Relaxed structures: Mg5ZnO6

Films of Mg5ZnO6 with (100) faces were cut to different thicknesses. Each has the bulk's composition, and bare surfaces. The in-plane lattice was held at the bulk's, and all atoms relaxed.

The (100) surface of Mg5ZnO6 (C2/m), 6.4 Å film, relaxed in PBE (VASP):
12
Lattice="3.0169 0 0 0 6.0276 0 0 0 17.3119" pbc="T T F"
O 0 1.505 6.468
O 0 4.519 6.51
Mg 1.508 3.012 6.56
Mg 1.508 6.026 6.56
Zn 0 1.505 8.656
O 1.508 3.053 8.656
Mg 0 4.519 8.656
O 1.508 5.986 8.656
O 0 1.505 10.844
Mg 1.508 3.012 10.752
O 0 4.519 10.801
Mg 1.508 6.026 10.752

The (100) surface of Mg5ZnO6 (C2/m), 12.8 Å film, relaxed in PBE (VASP):
24
Lattice="3.0169 0 0 0 6.0276 0 0 0 23.7018" pbc="T T F"
O 0 1.505 6.461
O 0 4.519 6.508
Mg 1.508 3.015 6.559
Mg 1.508 6.024 6.559
Zn 0 1.503 8.636
O 1.508 3.052 8.658
Mg 0 4.521 8.656
O 1.508 5.987 8.66
Mg 1.508 0.001 10.787
O 0 1.504 10.808
Mg 1.508 3.008 10.774
O 0 4.519 10.783
Mg 0 1.509 12.928
O 1.508 3.012 12.894
Mg 0 4.515 12.914
O 1.508 6.025 12.919
O 0 1.464 15.043
O 0 4.557 15.042
Mg 1.508 6.023 15.046
Zn 1.508 3.013 15.066
Mg 0 1.502 17.143
Mg 0 4.52 17.143
O 1.508 3.011 17.241
O 1.508 6.024 17.193

The (100) surface of Mg5ZnO6 (C2/m), 19.2 Å film, relaxed in PBE (VASP):
36
Lattice="3.0169 0 0 0 6.0276 0 0 0 30.0916" pbc="T T F"
O 0 1.505 6.46
O 0 4.519 6.507
Mg 1.508 3.015 6.558
Mg 1.508 6.024 6.558
Zn 0 1.503 8.635
O 1.508 3.052 8.657
Mg 0 4.521 8.654
O 1.508 5.987 8.659
Mg 1.508 0.001 10.785
O 0 1.504 10.806
Mg 1.508 3.008 10.771
O 0 4.519 10.782
Mg 0 1.506 12.927
O 1.508 3.012 12.889
Mg 0 4.517 12.914
O 1.508 6.025 12.917
O 0 1.465 15.047
Zn 1.508 3.011 15.046
O 0 4.557 15.044
Mg 1.508 6.025 15.046
Mg 0 1.505 17.178
O 1.508 3.01 17.203
Mg 0 4.515 17.165
O 1.508 6.024 17.175
O 0 1.502 19.31
Mg 1.508 3.014 19.32
O 0 4.518 19.285
Mg 1.508 6.02 19.306
O 1.508 0.035 21.433
Mg 0 1.501 21.437
O 1.508 2.97 21.434
Zn 0 4.519 21.457
Mg 1.508 3.007 23.533
Mg 1.508 6.025 23.534
O 0 1.502 23.585
O 0 4.516 23.632
